Relaxed structures: InAlO3

In InAlO3, every In atom was replaced by Ga or Lu. Each began in the structure of InAlO3, and the atoms and the lattice relaxed within its symmetry.

LuAlO3 (C2/m), unstable to distortion according to a learned potential, relaxed in PBE (VASP):
{"group": "C2/m", "cell": {"a": 11.233, "b": 3.128, "c": 6.785, "beta": 104.97}, "sites": [["Al", "4i", 0.1621, 0.5, 0.3532], ["Lu", "4i", 0.1254, 0, 0.8286], ["O", "4i", 0.0026, 0.5, 0.2207], ["O", "4i", 0.1631, 0, 0.5207], ["O", "4i", 0.2156, 0, 0.1603]]}

GaAlO3 (C2/m), held on the lattice of InAlO3, relaxed in PBE (VASP):
{"group": "C2/m", "cell": {"a": 11.313, "b": 3.092, "c": 6.662, "beta": 104.66}, "sites": [["Al", "4i", 0.1576, 0.5, 0.3355], ["Ga", "4i", 0.1149, 0, 0.8253], ["O", "4i", 0.014, 0.5, 0.7685], ["O", "4i", 0.1677, 0, 0.5454], ["O", "4i", 0.1818, 0, 0.1365]]}
